Relaxed structures: HfZrTi2O8

In HfZrTi2O8, every Zr atom was replaced by V, Ge, Nb or Sn. Each began in the structure of HfZrTi2O8, and the atoms and the lattice relaxed within its symmetry.

HfVTi2O8 (P2), held on the lattice of HfZrTi2O8, spin-polarized, relaxed in PBEsol (VASP):
{"group": "P2", "cell": {"a": 5.468, "b": 5.481, "c": 5.745, "beta": 118.01}, "sites": [["Hf", "1a", 0, 0.994, 0], ["O", "2e", 0.2027, 0.255, 0.8934], ["O", "2e", 0.2105, 0.9981, 0.418], ["O", "2e", 0.2854, 0.4937, 0.5859], ["O", "2e", 0.3118, 0.7373, 0.1064], ["Ti", "1c", 0.5, 0.4912, 0], ["Ti", "1d", 0.5, 0.7691, 0.5], ["V", "1b", 0, 0.2776, 0.5]]}
